Relaxed structures: ZrPtS4

A uniaxial stress strained ZrPtS4 along [010]. Positive strain is tensile. Indices refer to the conventional cell of the ordered crystal (P2/m). On the hexagonal axes of the simpler crystal in which Zr and Pt aren't told apart, [010] is of the type <11-20>. The atoms and the rest of the lattice relaxed, so that the only stress is the imposed one.

ZrPtS4 (P2/m), -1.2% uniaxial strain along [010], relaxed in PBE+D3(BJ) (VASP):
{"group": "P2/m", "cell": {"a": 5.65, "b": 3.564, "c": 5.843, "beta": 92.56}, "sites": [["Pt", "1a", 0, 0, 0], ["S", "2m", 0.2692, 0, 0.6838], ["S", "2n", 0.2508, 0.5, 0.1485], ["Zr", "1f", 0, 0.5, 0.5]]}

ZrPtS4 (P2/m), +1.2% uniaxial strain along [010], relaxed in PBE+D3(BJ) (VASP):
{"group": "P2/m", "cell": {"a": 5.602, "b": 3.651, "c": 5.809, "beta": 93.26}, "sites": [["Pt", "1a", 0, 0, 0], ["S", "2m", 0.2691, 0, 0.6835], ["S", "2n", 0.2497, 0.5, 0.1476], ["Zr", "1f", 0, 0.5, 0.5]]}

ZrPtS4 (P2/m), +2.4% uniaxial strain along [010], relaxed in PBE+D3(BJ) (VASP):
{"group": "P2/m", "cell": {"a": 5.577, "b": 3.694, "c": 5.791, "beta": 93.64}, "sites": [["Pt", "1a", 0, 0, 0], ["S", "2m", 0.2692, 0, 0.6834], ["S", "2n", 0.2492, 0.5, 0.1473], ["Zr", "1f", 0, 0.5, 0.5]]}

ZrPtS4 (P2/m), +2.4% uniaxial strain along [010], other dimensions held, relaxed in PBE+D3(BJ) (VASP):
{"group": "P2/m", "cell": {"a": 5.626, "b": 3.694, "c": 5.826, "beta": 92.91}, "sites": [["Pt", "1a", 0, 0, 0], ["S", "2m", 0.266, 0, 0.6812], ["S", "2n", 0.2462, 0.5, 0.145], ["Zr", "1f", 0, 0.5, 0.5]]}
